Relaxed structures: Yb4Os7Ge6

In Yb4Os7Ge6, one Yb atom in 8 was replaced by La or Gd. All runs used one cell of 34 atoms, in which the atoms and the lattice relaxed.

Yb4Os7Ge6 (Im-3m), relaxed in HSEsol:
{"group": "Im-3m", "cell": {"a": 8.208}, "sites": [["Ge", "12e", 0, 0, 0.3096], ["Os", "2a", 0, 0, 0], ["Os", "12d", 0, 0.25, 0.5], ["Yb", "8c", 0.25, 0.25, 0.25]]}

Yb4Os7Ge6 (Im-3m), relaxed in HSE06:
{"group": "Im-3m", "cell": {"a": 8.278}, "sites": [["Ge", "12e", 0, 0, 0.3103], ["Os", "2a", 0, 0, 0], ["Os", "12d", 0, 0.25, 0.5], ["Yb", "8c", 0.25, 0.25, 0.25]]}

La substituting for Yb in Yb4Os7Ge6 (Im-3m), 1 in 8, relaxed in r2SCAN (doubtful):
{"group": "R-3m", "cell": {"a": 11.785, "c": 14.301}, "sites": [["Ge", "18h", 0.1026, 0.2052, 0.1478], ["Ge", "18h", 0.1059, 0.2117, 0.6476], ["La", "3b", 0, 0, 0.5], ["Os", "6c", 0, 0, 0.2524], ["Os", "18f", 0, 0.2498, 0], ["Os", "18g", 0, 0.2575, 0.5], ["Yb", "3a", 0, 0, 0], ["Yb", "9d", 0, 0.5, 0.5], ["Yb", "9e", 0, 0.5, 0]]}

La substituting for Yb in Yb4Os7Ge6 (Im-3m), 1 in 8, relaxed in PBEsol:
{"group": "R-3m", "cell": {"a": 11.705, "c": 14.208}, "sites": [["Ge", "18h", 0.102, 0.2041, 0.1483], ["Ge", "18h", 0.1051, 0.2103, 0.6482], ["La", "3b", 0, 0, 0.5], ["Os", "6c", 0, 0, 0.2524], ["Os", "18f", 0, 0.2498, 0], ["Os", "18g", 0, 0.2569, 0.5], ["Yb", "3a", 0, 0, 0], ["Yb", "9d", 0, 0.5, 0.5], ["Yb", "9e", 0, 0.5, 0]]}

La substituting for Yb in Yb4Os7Ge6 (Im-3m), 1 in 8, relaxed in HSEsol:
{"group": "R-3m", "cell": {"a": 11.695, "c": 14.186}, "sites": [["Ge", "18h", 0.1026, 0.2052, 0.148], ["Ge", "18h", 0.1058, 0.2116, 0.6474], ["La", "3b", 0, 0, 0.5], ["Os", "6c", 0, 0, 0.2534], ["Os", "18f", 0, 0.25, 0], ["Os", "18g", 0, 0.2576, 0.5], ["Yb", "3a", 0, 0, 0], ["Yb", "9d", 0, 0.5, 0.5], ["Yb", "9e", 0, 0.5, 0]]}

La substituting for Yb in Yb4Os7Ge6 (Im-3m), 1 in 8, relaxed in HSE06:
{"group": "R-3m", "cell": {"a": 11.795, "c": 14.301}, "sites": [["Ge", "18h", 0.1029, 0.2058, 0.1479], ["Ge", "18h", 0.1061, 0.2121, 0.647], ["La", "3b", 0, 0, 0.5], ["Os", "6c", 0, 0, 0.2534], ["Os", "18f", 0, 0.2502, 0], ["Os", "18g", 0, 0.2577, 0.5], ["Yb", "3a", 0, 0, 0], ["Yb", "9d", 0, 0.5, 0.5], ["Yb", "9e", 0, 0.5, 0]]}
